HfFePtAl (F-43m)

The starting structure is a calculated one from the Open Quantum Materials Database.

Method
The geometry is from r2SCAN (our DFT code, 500 eV cutoff) under symmetry constraints. Single-point runs followed with mBEEF (VASP). Values from PBEsol (our DFT code) and the machine-learned potential MACE-MPA-0 follow a separate relaxation.

Computing times, on virtual CPUs of a shared AMD EPYC server
Method | k-points | One run
r2SCAN (our DFT code) | 10×10×10 | 52 s on 1 CPU
r2SCAN (VASP) | 10×10×10 | not given
PBEsol (our DFT code) | 10×10×10 | 29 s on 1 CPU
mBEEF (VASP) | 10×10×10 | not given
r2SCAN (our DFT code, second run) | 10×10×10 | 31 s on 1 CPU
HSE06 (our DFT code) | 10×10×10 | 54 s on 12 CPUs
MACE-MPA-0 | n/a | under 1 s on 1 CPU
PBEsol+DMFT (w2dynamics) | 10×10×10 | not given
One run is the wall time to compute the 4-atom cell from scratch, at fixed geometry with those k-points, plus any analysis of its bands, orbitals and charges, which differs between methods. DMFT's k-points and times are for primitive cells, which can have fewer atoms, and one run covers its bands and all the iterations of its loop.

r2SCAN tends to overstate a metal's moments. The Fermi velocity is from interpolated bands, which at times puts it 10 to 20% too low. mBEEF is a meta-GGA that was fitted to molecules, solids and adsorption together. The density of states is a broadened average over interpolated bands, and can be 20% or more from the value at the Fermi level itself. The spins were started parallel, and another order may lie lower.

Structure
The crystal is cubic (F-43m). Its primitive cell in extended XYZ format, in Å:
4
Lattice="0 3.119 3.119 3.119 0 3.119 3.119 3.119 0" pbc="T T T"
Al 3.119 3.119 3.119
Fe 4.678 4.678 4.678
Hf 0 0 0
Pt 1.559 1.559 1.559

Properties
Property | Method and value
Formation energy (eV/atom) | r2SCAN gives −0.700, PBEsol gives −0.699, MACE-MPA-0 gives −0.697
Spin moment per atom (μB) | r2SCAN gives 0.25, PBEsol gives 0.25, mBEEF gives 0.25
Volume per atom (Å³) | r2SCAN gives 15.17, PBEsol gives 14.85, MACE-MPA-0 gives 14.99
Bulk modulus (GPa) | PBEsol gives 193, MACE-MPA-0 gives 170
Density of states at E_F (states/eV per atom) | r2SCAN gives 0.35, PBEsol gives 0.34, mBEEF gives 0.31
Shear modulus (GPa) | PBEsol gives 64, MACE-MPA-0 gives 43
Debye temperature from elasticity (K) | PBEsol gives 304, MACE-MPA-0 gives 252
Highest phonon at Γ (cm⁻¹) | PBEsol gives 271, MACE-MPA-0 gives 254
Mean Fermi velocity (10⁵ m/s) | r2SCAN gives 4.4, PBEsol gives 4.4, mBEEF gives 4.9

It has no band gap in r2SCAN. It has none in HSE06 either. Dynamical mean-field theory (PBEsol+DMFT in w2dynamics; U = 6.6 eV and J = 0.82 eV on Fe d) describes the paramagnet at 600 K. Such results depend on U and J. The paramagnet is a metal whose quasiparticles are damped, so its mass enhancement is rough. It has a mass enhancement of 3.2 and unscreened d moments of up to 1.2 μB.

Stability
At 0 K, PBEsol finds no imaginary vibration at the zone centre.